Relaxed structures: CsNaTiO3

In CsNaTiO3, one O atom in 24 (6-fold site) was replaced by Se or Br. All runs used one cell of 48 atoms, in which the atoms and the lattice relaxed.

CsNaTiO3 (Cmcm), relaxed in r2SCAN+rVV10:
{"group": "Cmcm", "cell": {"a": 5.979, "b": 11.067, "c": 5.616}, "sites": [["Cs", "4c", 0, 0.2313, 0.25], ["Na", "4c", 0, 0.0744, 0.75], ["O", "4c", 0, 0.2934, 0.75], ["O", "8e", 0.2125, 0.5, 0], ["Ti", "4c", 0, 0.4514, 0.75]]}

Se substituting for O (6-fold site) in CsNaTiO3 (Cmcm), 1 in 24, relaxed in HSE06:
{"group": "Fmm2", "cell": {"a": 11.141, "b": 11.99, "c": 25.484}, "sites": [["Cs", "4a", 0, 0, 0.2557], ["Cs", "4a", 0, 0, 0.7591], ["Cs", "8b", 0.25, 0.25, 0.2458], ["Cs", "8c", 0, 0.2295, 0.4957], ["Cs", "8d", 0.2221, 0, 0.4783], ["Na", "4a", 0, 0, 0.3837], ["Na", "4a", 0, 0, 0.8966], ["Na", "8b", 0.25, 0.25, 0.1105], ["Na", "8c", 0, 0.2476, 0.6646], ["Na", "8d", 0.2475, 0, 0.836], ["O", "4a", 0, 0, 0.5451], ["O", "8b", 0.25, 0.25, 0.4565], ["O", "8c", 0, 0.2489, 0.2767], ["O", "8d", 0.2465, 0, 0.7271], ["O", "16e", 0.122, 0.1041, 0.1401], ["O", "16e", 0.1249, 0.1442, 0.3671], ["O", "16e", 0.1253, 0.1449, 0.8657], ["O", "16e", 0.1255, 0.1052, 0.6362], ["Se", "4a", 0, 0, 0.024], ["Ti", "4a", 0, 0, 0.1191], ["Ti", "4a", 0, 0, 0.613], ["Ti", "8b", 0.25, 0.25, 0.3886], ["Ti", "8c", 0, 0.2491, 0.8449], ["Ti", "8d", 0.2477, 0, 0.6589]]}

Se substituting for O (6-fold site) in CsNaTiO3 (Cmcm), 1 in 24, relaxed in PBEsol:
{"group": "Fmm2", "cell": {"a": 11.151, "b": 11.958, "c": 24.388}, "sites": [["Cs", "4a", 0, 0, 0.2563], ["Cs", "4a", 0, 0, 0.7589], ["Cs", "8b", 0.25, 0.25, 0.2451], ["Cs", "8c", 0, 0.2285, 0.4963], ["Cs", "8d", 0.222, 0, 0.4788], ["Na", "4a", 0, 0, 0.3877], ["Na", "4a", 0, 0, 0.8986], ["Na", "8b", 0.25, 0.25, 0.1055], ["Na", "8c", 0, 0.2479, 0.6677], ["Na", "8d", 0.2483, 0, 0.8332], ["O", "4a", 0, 0, 0.5408], ["O", "8b", 0.25, 0.25, 0.4616], ["O", "8c", 0, 0.2485, 0.273], ["O", "8d", 0.2473, 0, 0.7307], ["O", "16e", 0.1225, 0.105, 0.1394], ["O", "16e", 0.1246, 0.1435, 0.3683], ["O", "16e", 0.1255, 0.106, 0.6356], ["O", "16e", 0.1255, 0.1445, 0.866], ["Se", "4a", 0, 0, 0.0195], ["Ti", "4a", 0, 0, 0.1175], ["Ti", "4a", 0, 0, 0.6121], ["Ti", "8b", 0.25, 0.25, 0.3902], ["Ti", "8c", 0, 0.2492, 0.8448], ["Ti", "8d", 0.2482, 0, 0.6588]]}

Se substituting for O (6-fold site) in CsNaTiO3 (Cmcm), 1 in 24, relaxed in r2SCAN:
{"group": "Fmm2", "cell": {"a": 11.205, "b": 12.014, "c": 24.615}, "sites": [["Cs", "4a", 0, 0, 0.257], ["Cs", "4a", 0, 0, 0.7595], ["Cs", "8b", 0.25, 0.25, 0.2447], ["Cs", "8c", 0, 0.2281, 0.4979], ["Cs", "8d", 0.2213, 0, 0.4776], ["Na", "4a", 0, 0, 0.3861], ["Na", "4a", 0, 0, 0.898], ["Na", "8b", 0.25, 0.25, 0.1074], ["Na", "8c", 0, 0.2482, 0.6675], ["Na", "8d", 0.2479, 0, 0.8334], ["O", "4a", 0, 0, 0.5425], ["O", "8b", 0.25, 0.25, 0.4601], ["O", "8c", 0, 0.2489, 0.2736], ["O", "8d", 0.2476, 0, 0.73], ["O", "16e", 0.1223, 0.1048, 0.1395], ["O", "16e", 0.1247, 0.1436, 0.3676], ["O", "16e", 0.1255, 0.1444, 0.8657], ["O", "16e", 0.1256, 0.1059, 0.6362], ["Se", "4a", 0, 0, 0.0202], ["Ti", "4a", 0, 0, 0.1177], ["Ti", "4a", 0, 0, 0.613], ["Ti", "8b", 0.25, 0.25, 0.3894], ["Ti", "8c", 0, 0.249, 0.8447], ["Ti", "8d", 0.2484, 0, 0.6589]]}

Se substituting for O (6-fold site) in CsNaTiO3 (Cmcm), 1 in 24, relaxed in r2SCAN+rVV10:
{"group": "Fmm2", "cell": {"a": 11.207, "b": 11.989, "c": 23.845}, "sites": [["Cs", "4a", 0, 0, 0.2581], ["Cs", "4a", 0, 0, 0.7595], ["Cs", "8b", 0.25, 0.25, 0.2436], ["Cs", "8c", 0, 0.2284, 0.5005], ["Cs", "8d", 0.2219, 0, 0.4789], ["Na", "4a", 0, 0, 0.3907], ["Na", "4a", 0, 0, 0.8979], ["Na", "8b", 0.25, 0.25, 0.102], ["Na", "8c", 0, 0.2484, 0.6673], ["Na", "8d", 0.2487, 0, 0.8336], ["O", "4a", 0, 0, 0.5389], ["O", "8b", 0.25, 0.25, 0.4646], ["O", "8c", 0, 0.2485, 0.2723], ["O", "8d", 0.2478, 0, 0.7309], ["O", "16e", 0.1226, 0.1053, 0.1379], ["O", "16e", 0.1245, 0.1433, 0.3694], ["O", "16e", 0.1257, 0.1064, 0.6344], ["O", "16e", 0.1258, 0.1445, 0.8668], ["Se", "4a", 0, 0, 0.0166], ["Ti", "4a", 0, 0, 0.116], ["Ti", "4a", 0, 0, 0.6115], ["Ti", "8b", 0.25, 0.25, 0.3916], ["Ti", "8c", 0, 0.2493, 0.8456], ["Ti", "8d", 0.2487, 0, 0.6576]]}

Br substituting for O (6-fold site) in CsNaTiO3 (Cmcm), 1 in 24, spin-polarized, relaxed in HSE06:
{"group": "Fmm2", "cell": {"a": 11.201, "b": 12.029, "c": 25.354}, "sites": [["Br", "4a", 0, 0, 0.0095], ["Cs", "4a", 0, 0, 0.2579], ["Cs", "4a", 0, 0, 0.7577], ["Cs", "8b", 0.25, 0.25, 0.2457], ["Cs", "8c", 0, 0.2279, 0.4991], ["Cs", "8d", 0.2178, 0, 0.4765], ["Na", "4a", 0, 0, 0.3834], ["Na", "4a", 0, 0, 0.8935], ["Na", "8b", 0.25, 0.25, 0.1119], ["Na", "8c", 0, 0.2475, 0.6641], ["Na", "8d", 0.2475, 0, 0.835], ["O", "4a", 0, 0, 0.5437], ["O", "8b", 0.25, 0.25, 0.4577], ["O", "8c", 0, 0.2478, 0.2773], ["O", "8d", 0.2465, 0, 0.7275], ["O", "16e", 0.1237, 0.1047, 0.6359], ["O", "16e", 0.1248, 0.1442, 0.3685], ["O", "16e", 0.1259, 0.1456, 0.8657], ["O", "16e", 0.1276, 0.1064, 0.1393], ["Ti", "4a", 0, 0, 0.1269], ["Ti", "4a", 0, 0, 0.6126], ["Ti", "8b", 0.25, 0.25, 0.3893], ["Ti", "8c", 0, 0.2493, 0.8457], ["Ti", "8d", 0.2468, 0, 0.6587]]}

Br substituting for O (6-fold site) in CsNaTiO3 (Cmcm), 1 in 24, spin-polarized, relaxed in PBEsol:
{"group": "Fmm2", "cell": {"a": 11.19, "b": 11.988, "c": 24.337}, "sites": [["Br", "4a", 0, 0, 0.0102], ["Cs", "4a", 0, 0, 0.2593], ["Cs", "4a", 0, 0, 0.7568], ["Cs", "8b", 0.25, 0.25, 0.245], ["Cs", "8c", 0, 0.228, 0.4996], ["Cs", "8d", 0.22, 0, 0.4785], ["Na", "4a", 0, 0, 0.3884], ["Na", "4a", 0, 0, 0.8938], ["Na", "8b", 0.25, 0.25, 0.1062], ["Na", "8c", 0, 0.2479, 0.6668], ["Na", "8d", 0.2487, 0, 0.8331], ["O", "4a", 0, 0, 0.5393], ["O", "8b", 0.25, 0.25, 0.4629], ["O", "8c", 0, 0.2478, 0.2738], ["O", "8d", 0.2482, 0, 0.7304], ["O", "16e", 0.1241, 0.1056, 0.635], ["O", "16e", 0.1245, 0.1436, 0.3699], ["O", "16e", 0.1261, 0.1451, 0.8662], ["O", "16e", 0.1265, 0.1069, 0.1374], ["Ti", "4a", 0, 0, 0.1246], ["Ti", "4a", 0, 0, 0.6114], ["Ti", "8b", 0.25, 0.25, 0.3911], ["Ti", "8c", 0, 0.2494, 0.8457], ["Ti", "8d", 0.248, 0, 0.6581]]}

Br substituting for O (6-fold site) in CsNaTiO3 (Cmcm), 1 in 24, spin-polarized, relaxed in r2SCAN:
{"group": "Fmm2", "cell": {"a": 11.255, "b": 12.044, "c": 24.543}, "sites": [["Br", "4a", 0, 0, 0.0084], ["Cs", "4a", 0, 0, 0.2599], ["Cs", "4a", 0, 0, 0.7576], ["Cs", "8b", 0.25, 0.25, 0.2446], ["Cs", "8c", 0, 0.2282, 0.5018], ["Cs", "8d", 0.2187, 0, 0.4776], ["Na", "4a", 0, 0, 0.3871], ["Na", "4a", 0, 0, 0.8931], ["Na", "8b", 0.25, 0.25, 0.1081], ["Na", "8c", 0, 0.2481, 0.6666], ["Na", "8d", 0.2484, 0, 0.8333], ["O", "4a", 0, 0, 0.5409], ["O", "8b", 0.25, 0.25, 0.4614], ["O", "8c", 0, 0.2481, 0.2744], ["O", "8d", 0.2481, 0, 0.7296], ["O", "16e", 0.1239, 0.1055, 0.6355], ["O", "16e", 0.1245, 0.1436, 0.3691], ["O", "16e", 0.1261, 0.1451, 0.8658], ["O", "16e", 0.1272, 0.107, 0.1376], ["Ti", "4a", 0, 0, 0.1252], ["Ti", "4a", 0, 0, 0.6122], ["Ti", "8b", 0.25, 0.25, 0.3904], ["Ti", "8c", 0, 0.2493, 0.8456], ["Ti", "8d", 0.2478, 0, 0.6581]]}

Br substituting for O (6-fold site) in CsNaTiO3 (Cmcm), 1 in 24, spin-polarized, relaxed in r2SCAN+rVV10 (doubtful: it relaxed to a cell whose proportions differ from the given one's by over 8%):
{"group": "Fmm2", "cell": {"a": 11.264, "b": 12.02, "c": 23.589}, "sites": [["Br", "4a", 0, 0, 0.0061], ["Cs", "4a", 0, 0, 0.2619], ["Cs", "4a", 0, 0, 0.7569], ["Cs", "8b", 0.25, 0.25, 0.2432], ["Cs", "8c", 0, 0.23, 0.5058], ["Cs", "8d", 0.2214, 0, 0.4807], ["Na", "4a", 0, 0, 0.3942], ["Na", "4a", 0, 0, 0.8917], ["Na", "8b", 0.25, 0.25, 0.1007], ["Na", "8c", 0, 0.2487, 0.6662], ["Na", "8d", 0.2497, 0, 0.8341], ["O", "4a", 0, 0, 0.5361], ["O", "8b", 0.25, 0.25, 0.4674], ["O", "8c", 0, 0.2477, 0.273], ["O", "8d", 0.2489, 0, 0.7303], ["O", "16e", 0.1241, 0.106, 0.6329], ["O", "16e", 0.1243, 0.1433, 0.3717], ["O", "16e", 0.1265, 0.1453, 0.8674], ["O", "16e", 0.1275, 0.1075, 0.1344], ["Ti", "4a", 0, 0, 0.1226], ["Ti", "4a", 0, 0, 0.61], ["Ti", "8b", 0.25, 0.25, 0.3933], ["Ti", "8c", 0, 0.2499, 0.847], ["Ti", "8d", 0.2486, 0, 0.6559]]}
